Computed properties of Y2ScN3 (Cmc21)

The starting structure is that of In2AlN3 (Cmc2_1), with In replaced by Y and Al replaced by Sc.

Method
We optimised the atoms and lattice with plane-wave r2SCAN in our DFT code, keeping the symmetry. For comparison we relaxed it with PBEsol (our DFT code).

Computing times, on virtual CPUs of a shared AMD EPYC server
Method | k-points | One run
r2SCAN (our DFT code) | 5×5×6 | 75 s on 1 CPU
r2SCAN (VASP) | 5×5×6 | not given
PBEsol (our DFT code) | 5×5×6 | 47 s on 1 CPU
MGGAC (VASP) | 5×5×6 | not given
mBJ (VASP) | 5×5×6 | not given
DD-RSH-CAM (our DFT code) | 3×3×3 | 80 s on 1 CPU
HSE06 (our DFT code) | 2×2×3 | 43 s on 1 CPU
DD-RSH-CAM (VASP) | 3×3×3 | not given
One run is the wall time to compute the 12-atom cell from scratch, at fixed geometry with those k-points, plus any analysis of its bands, orbitals and charges, which differs between methods. One run of DD-RSH-CAM (our DFT code) leaves out the run for its permittivity. One run of DD-RSH-CAM (VASP) leaves out the run for its permittivity. Semilocal runs correct the energies, forces and stresses of HSE06 (our DFT code) for a coarse k-mesh, and a single run's time leaves them out.

Structure
The crystal is orthorhombic (Cmc21). Its primitive cell in POSCAR format:
Y2ScN3
1.0
5.875 -3.3669 0
5.875 3.3669 0
0 0 4.8283
N Sc Y
6 2 4
Direct
0.9834 0.3339 0.426
0.6661 0.0166 0.426
0.0166 0.6661 0.926
0.3339 0.9834 0.926
0.349 0.651 0.4068
0.651 0.349 0.9068
0.34 0.66 0.9445
0.66 0.34 0.4445
0.9917 0.3342 0.9343
0.6658 0.0083 0.9343
0.0083 0.6658 0.4343
0.3342 0.9917 0.4343

Y has 5 N at 2.26 to 2.46 Å; Sc has 5 N at 2.10 to 2.60 Å.

Properties
Method | Formation energy (eV/atom) | Bulk modulus (GPa) | Shear modulus (GPa)
r2SCAN | −1.910 | n/a | n/a
PBEsol | −1.762 | 142 | 51

Stability
At 0 K, PBEsol finds no imaginary vibration at the zone centre. The machine-learned potential MACE-MPA-0 relaxes the crystal into a higher symmetry, or very nearly so.